Relaxed structures: Y3LuB4

Biaxial strain was applied to Y3LuB4 in the (001) plane. Positive strain is tensile. Indices refer to the conventional cell of the ordered crystal (Cm). The atoms and the rest of the lattice relaxed, so that the only stress is the imposed one.

Y3LuB4 (Cm), relaxed in MS-B86bl (VASP):
{"group": "Cm", "cell": {"a": 7.082, "b": 6.384, "c": 6.625, "beta": 105.49}, "sites": [["B", "2a", 0.1134, 0, 0.9539], ["B", "2a", 0.1135, 0.5, 0.9532], ["B", "4b", 0.1376, 0.25, 0.0504], ["Lu", "2a", 0.4358, 0.5, 0.2432], ["Y", "2a", 0.439, 0, 0.2557], ["Y", "4b", 0.3116, 0.25, 0.7466]]}

Y3LuB4 (Cm), -1.6% biaxial strain in the (001) plane, relaxed in r2SCAN (our DFT code):
{"group": "Cm", "cell": {"a": 6.953, "b": 6.264, "c": 6.691, "beta": 105.01}, "sites": [["B", "2a", 0.1137, 0, 0.9551], ["B", "2a", 0.114, 0.5, 0.9548], ["B", "4b", 0.1373, 0.2501, 0.0494], ["Lu", "2a", 0.4353, 0.5, 0.2413], ["Y", "2a", 0.439, 0, 0.2568], ["Y", "4b", 0.3118, 0.2498, 0.7467]]}

Y3LuB4 (Cm), -1.6% biaxial strain in the (001) plane, relaxed in PBEsol (our DFT code):
{"group": "Cm", "cell": {"a": 6.873, "b": 6.228, "c": 6.575, "beta": 105.13}, "sites": [["B", "2a", 0.1134, 0, 0.954], ["B", "2a", 0.1136, 0.5, 0.9534], ["B", "4b", 0.1375, 0.2501, 0.0504], ["Lu", "2a", 0.4359, 0.5, 0.2439], ["Y", "2a", 0.4394, 0, 0.2576], ["Y", "4b", 0.3113, 0.2498, 0.7452]]}

Y3LuB4 (Cm), -1.6% biaxial strain in the (001) plane, relaxed in MS-B86bl (VASP):
{"group": "Cm", "cell": {"a": 6.971, "b": 6.283, "c": 6.676, "beta": 104.95}, "sites": [["B", "2a", 0.1138, 0, 0.9543], ["B", "2a", 0.1138, 0.5, 0.9535], ["B", "4b", 0.1375, 0.25, 0.0498], ["Lu", "2a", 0.4343, 0.5, 0.2446], ["Y", "2a", 0.4387, 0, 0.257], ["Y", "4b", 0.3122, 0.25, 0.7455]]}

Y3LuB4 (Cm), -0.8% biaxial strain in the (001) plane, relaxed in r2SCAN (our DFT code):
{"group": "Cm", "cell": {"a": 7.009, "b": 6.315, "c": 6.668, "beta": 105.18}, "sites": [["B", "2a", 0.1137, 0, 0.9551], ["B", "2a", 0.114, 0.5, 0.9546], ["B", "4b", 0.1373, 0.2501, 0.0496], ["Lu", "2a", 0.435, 0.5, 0.2406], ["Y", "2a", 0.4387, 0, 0.2559], ["Y", "4b", 0.312, 0.2498, 0.7474]]}

Y3LuB4 (Cm), -0.8% biaxial strain in the (001) plane, relaxed in PBEsol (our DFT code):
{"group": "Cm", "cell": {"a": 6.929, "b": 6.278, "c": 6.547, "beta": 105.3}, "sites": [["B", "2a", 0.1134, 0, 0.954], ["B", "2a", 0.1136, 0.5, 0.9532], ["B", "4b", 0.1376, 0.2501, 0.0506], ["Lu", "2a", 0.4356, 0.5, 0.2434], ["Y", "2a", 0.4391, 0, 0.2569], ["Y", "4b", 0.3116, 0.2499, 0.7457]]}

Y3LuB4 (Cm), -0.8% biaxial strain in the (001) plane, relaxed in MS-B86bl (VASP):
{"group": "Cm", "cell": {"a": 7.027, "b": 6.334, "c": 6.649, "beta": 105.33}, "sites": [["B", "2a", 0.1132, 0, 0.9539], ["B", "2a", 0.1138, 0.5, 0.9535], ["B", "4b", 0.1374, 0.2501, 0.0499], ["Lu", "2a", 0.4367, 0.5, 0.2451], ["Y", "2a", 0.4392, 0, 0.2561], ["Y", "4b", 0.3112, 0.25, 0.7458]]}

Y3LuB4 (Cm), +0.8% biaxial strain in the (001) plane, relaxed in r2SCAN (our DFT code):
{"group": "Cm", "cell": {"a": 7.122, "b": 6.417, "c": 6.617, "beta": 105.6}, "sites": [["B", "2a", 0.1135, 0, 0.9549], ["B", "2a", 0.1138, 0.5, 0.9541], ["B", "4b", 0.1375, 0.2501, 0.0501], ["Lu", "2a", 0.4348, 0.5, 0.2395], ["Y", "2a", 0.4385, 0, 0.2543], ["Y", "4b", 0.3121, 0.2499, 0.7485]]}

Y3LuB4 (Cm), +0.8% biaxial strain in the (001) plane, relaxed in PBEsol (our DFT code):
{"group": "Cm", "cell": {"a": 7.04, "b": 6.38, "c": 6.484, "beta": 105.78}, "sites": [["B", "2a", 0.1132, 0, 0.9538], ["B", "2a", 0.1135, 0.5, 0.9527], ["B", "4b", 0.1378, 0.25, 0.0511], ["Lu", "2a", 0.4357, 0.5, 0.2428], ["Y", "2a", 0.4392, 0, 0.256], ["Y", "4b", 0.3114, 0.2499, 0.7462]]}

Y3LuB4 (Cm), +1.6% biaxial strain in the (001) plane, relaxed in r2SCAN (our DFT code):
{"group": "Cm", "cell": {"a": 7.179, "b": 6.468, "c": 6.591, "beta": 105.81}, "sites": [["B", "2a", 0.1134, 0, 0.9549], ["B", "2a", 0.1138, 0.5, 0.9537], ["B", "4b", 0.1377, 0.25, 0.0505], ["Lu", "2a", 0.4347, 0.5, 0.2388], ["Y", "2a", 0.4384, 0, 0.2535], ["Y", "4b", 0.3122, 0.2499, 0.7491]]}

Y3LuB4 (Cm), +1.6% biaxial strain in the (001) plane, relaxed in PBEsol (our DFT code):
{"group": "Cm", "cell": {"a": 7.096, "b": 6.43, "c": 6.449, "beta": 105.99}, "sites": [["B", "2a", 0.1131, 0, 0.9537], ["B", "2a", 0.1134, 0.5, 0.9522], ["B", "4b", 0.1379, 0.25, 0.0516], ["Lu", "2a", 0.4355, 0.5, 0.2425], ["Y", "2a", 0.4391, 0, 0.2556], ["Y", "4b", 0.3115, 0.25, 0.7464]]}

Y3LuB4 (Cm), +1.6% biaxial strain in the (001) plane, relaxed in HSE06 (our DFT code):
{"group": "Cm", "cell": {"a": 7.17, "b": 6.49, "c": 6.575, "beta": 105.79}, "sites": [["B", "2a", 0.1135, 0, 0.9537], ["B", "2a", 0.1135, 0.5, 0.9526], ["B", "4b", 0.1375, 0.2501, 0.0504], ["Lu", "2a", 0.4348, 0.5, 0.239], ["Y", "2a", 0.4374, 0, 0.2501], ["Y", "4b", 0.3129, 0.2503, 0.7519]]}

Y3LuB4 (Cm), +1.6% biaxial strain in the (001) plane, other dimensions held, relaxed in r2SCAN (our DFT code):
{"group": "Cm", "cell": {"a": 7.179, "b": 6.468, "c": 6.65, "beta": 105.64}, "sites": [["B", "2a", 0.1136, 0, 0.9553], ["B", "2a", 0.1139, 0.5, 0.9544], ["B", "4b", 0.1375, 0.25, 0.0498], ["Lu", "2a", 0.4342, 0.5, 0.2372], ["Y", "2a", 0.438, 0, 0.2521], ["Y", "4b", 0.3127, 0.2499, 0.7507]]}

Y3LuB4 (Cm), +1.6% biaxial strain in the (001) plane, other dimensions held, relaxed in PBEsol (our DFT code):
{"group": "Cm", "cell": {"a": 7.096, "b": 6.43, "c": 6.522, "beta": 105.77}, "sites": [["B", "2a", 0.1134, 0, 0.9543], ["B", "2a", 0.1136, 0.5, 0.9531], ["B", "4b", 0.1377, 0.25, 0.0507], ["Lu", "2a", 0.435, 0.5, 0.2404], ["Y", "2a", 0.4385, 0, 0.2538], ["Y", "4b", 0.3121, 0.25, 0.7485]]}

Y3LuB4 (Cm), +1.6% biaxial strain in the (001) plane, other dimensions held, relaxed in MS-B86bl (VASP):
{"group": "Cm", "cell": {"a": 7.197, "b": 6.487, "c": 6.624, "beta": 105.71}, "sites": [["B", "2a", 0.1135, 0, 0.9539], ["B", "2a", 0.1135, 0.5, 0.9533], ["B", "4b", 0.1374, 0.2501, 0.0507], ["Lu", "2a", 0.4357, 0.5, 0.2395], ["Y", "2a", 0.4383, 0, 0.2532], ["Y", "4b", 0.3122, 0.25, 0.7493]]}
